Relaxed structures: Au2Al

The outermost plane of Au on both faces of a (110) film of Au2Al was replaced by Cu, Ag or Hg. The film has 36 atoms in its cell. They relaxed, at the in-plane lattice that an earlier step gave it.

A (110) film of Au2Al, about 10 Å thick, relaxed in PBEsol:
36
Lattice="6.8802 0 0 0 8.9546 0 0 0 22.371" pbc="T T F"
Au 3.485 8.507 6.746
Au 0.709 6.068 7.154
Al 5.165 5.591 7.254
Au 6.534 3.387 7.404
Au 2.178 1.916 7.61
Al 4.742 1.428 7.819
Al 1.382 8.405 8.12
Au 5.743 7.912 8.372
Au 3.124 6.371 8.52
Au 4.122 3.735 8.81
Al 1.624 4.251 8.757
Au 6.877 1.309 9.371
Au 3.491 8.9 9.916
Au 0.706 6.516 10.245
Al 5.012 6.017 10.31
Au 6.54 3.926 10.512
Au 2.293 2.464 10.712
Al 4.798 1.901 10.999
Al 1.358 8.818 11.372
Au 5.733 8.255 11.658
Au 3.1 6.793 11.858
Au 4.147 4.203 12.126
Al 1.572 4.702 12.061
Au 0.051 1.819 12.455
Au 3.437 0.455 13
Al 5.064 6.468 13.614
Au 0.682 6.984 13.561
Au 6.564 4.348 13.851
Au 2.303 2.807 13.999
Al 4.822 2.314 14.251
Al 1.302 0.336 14.552
Au 5.618 8.803 14.761
Au 3.094 7.332 14.967
Al 1.725 5.128 15.117
Au 4.149 4.651 15.217
Au 0.045 2.212 15.625

A (110) film of Au2Al, about 10 Å thick, with Cu for the outermost Au, relaxed in PBEsol:
36
Lattice="6.8802 0 0 0 8.9546 0 0 0 21.8784" pbc="T T F"
Cu 3.487 8.534 6.828
Au 0.699 6.02 6.895
Al 5.182 5.507 7.019
Au 6.577 3.334 7.192
Au 2.217 1.799 7.463
Al 4.778 1.457 7.58
Al 1.319 8.35 7.884
Au 5.689 7.901 8.06
Au 3.133 6.369 8.171
Al 1.645 4.238 8.534
Au 4.131 3.734 8.636
Au 6.86 1.279 9.173
Au 3.479 8.894 9.639
Al 5.007 6.009 10.037
Au 0.705 6.51 9.952
Au 6.547 3.929 10.308
Au 2.282 2.453 10.512
Al 4.787 1.911 10.764
Al 1.347 8.808 11.115
Au 5.722 8.266 11.366
Au 3.107 6.79 11.57
Al 1.567 4.71 11.841
Au 4.145 4.209 11.926
Au 0.039 1.826 12.239
Au 3.42 0.485 12.705
Au 0.691 6.985 13.243
Al 5.085 6.481 13.344
Au 6.573 4.35 13.708
Au 2.249 2.818 13.819
Al 4.759 2.369 13.994
Al 1.338 0.308 14.299
Au 5.658 8.92 14.416
Au 3.137 7.385 14.686
Al 1.742 5.212 14.86
Cu 0.046 2.185 15.05
Au 4.139 4.699 14.984

A (110) film of Au2Al, about 10 Å thick, with Ag for the outermost Au, relaxed in PBEsol:
36
Lattice="6.8802 0 0 0 8.9546 0 0 0 21.8784" pbc="T T F"
Ag 3.478 8.424 6.409
Au 0.712 6.046 6.903
Al 5.179 5.54 7.024
Au 6.556 3.349 7.183
Au 2.218 1.809 7.448
Al 4.755 1.418 7.58
Al 1.35 8.362 7.905
Au 5.705 7.91 8.085
Au 3.13 6.368 8.242
Al 1.637 4.233 8.515
Au 4.129 3.723 8.607
Au 6.862 1.291 9.159
Au 3.477 8.898 9.621
Au 0.702 6.509 9.98
Al 5.016 6.008 10.053
Au 6.55 3.918 10.292
Au 2.281 2.452 10.501
Al 4.789 1.902 10.76
Al 1.349 8.817 11.119
Au 5.721 8.267 11.378
Au 3.11 6.801 11.586
Al 1.576 4.711 11.825
Au 4.142 4.21 11.898
Au 0.037 1.821 12.257
Au 3.422 0.474 12.719
Au 0.689 6.996 13.271
Al 5.077 6.486 13.363
Au 6.57 4.351 13.636
Au 2.265 2.809 13.793
Al 4.79 2.357 13.973
Al 1.315 0.347 14.298
Au 5.659 8.91 14.431
Au 3.116 7.37 14.696
Al 1.739 5.179 14.854
Au 4.152 4.673 14.975
Ag 0.038 2.295 15.469

A (110) film of Au2Al, about 10 Å thick, with Hg for the outermost Au, relaxed in PBEsol:
36
Lattice="6.8802 0 0 0 8.9546 0 0 0 21.8784" pbc="T T F"
Hg 3.452 8.36 5.871
Au 0.715 5.983 6.945
Al 5.186 5.45 7.066
Au 6.557 3.274 7.211
Al 4.733 1.333 7.513
Au 2.199 1.775 7.555
Al 1.381 8.312 7.884
Au 5.698 7.875 8
Au 3.152 6.343 8.279
Al 1.646 4.193 8.541
Au 4.128 3.654 8.634
Au 6.821 1.237 9.173
Au 3.479 8.901 9.5
Au 0.709 6.482 9.993
Al 5.035 5.988 10.056
Au 6.57 3.872 10.309
Au 2.273 2.409 10.603
Al 4.792 1.897 10.794
Al 1.352 8.823 11.084
Au 5.713 8.31 11.275
Au 3.13 6.847 11.569
Al 1.595 4.731 11.822
Au 4.149 4.237 11.885
Au 0.039 1.818 12.379
Au 3.38 0.528 12.706
Au 0.688 7.065 13.244
Al 5.086 6.526 13.337
Au 6.592 4.376 13.6
Au 2.258 2.844 13.878
Al 4.821 2.407 13.995
Au 5.639 8.944 14.324
Al 1.293 0.431 14.365
Au 3.117 7.445 14.667
Al 1.746 5.269 14.812
Au 4.155 4.736 14.933
Hg 0.011 2.359 16.008
